LaAuPb (P63mc)

LaAuPb was modelled from LaAuGe (P63mc) by replacing Ge by Pb.

How was it computed?
We optimised the atoms and lattice with plane-wave PBEsol in our DFT code, keeping the symmetry. For comparison we relaxed it with the machine-learned potential SevenNet-l3i5.

Computing times, on virtual CPUs of a shared Intel Xeon (Granite Rapids) server
Method | k-points | One run
PBEsol (our DFT code) | 9×9×5 | 92 s on 1 CPU
r2SCAN (VASP) | 9×9×5 | not given
HSE06 (VASP) | 5×5×3 | not given
SevenNet-l3i5 | n/a | under 1 s on 1 CPU
One run is the wall time to compute the 6-atom cell from scratch, at fixed geometry with those k-points, plus any analysis of its bands, orbitals and charges, which differs between methods.

Where are the atoms?
The crystal is hexagonal, P63mc (No. 186), with a = 4.843 Å, c = 7.771 Å. Its sites are Pb 2b (2/3, 1/3, 0.303); La 2a (0, 0, 0.026); Au 2b (1/3, 2/3, 0.207).

What is known of its stability?
At 0 K, PBEsol finds no imaginary vibration at the zone centre.

What does the calculation predict?
Property | PBEsol | SevenNet-l3i5
Formation energy (eV/atom) | −0.728 | −0.717
Volume per atom (Å³) | 26.31 | 27.80
Bulk modulus (GPa) | 71 | 61
Shear modulus (GPa) | 36 | 17
Debye temperature from elasticity (K) | 198 | 140
Highest TO phonon at Γ (cm⁻¹) | 136 | 110

It has no band gap in PBEsol.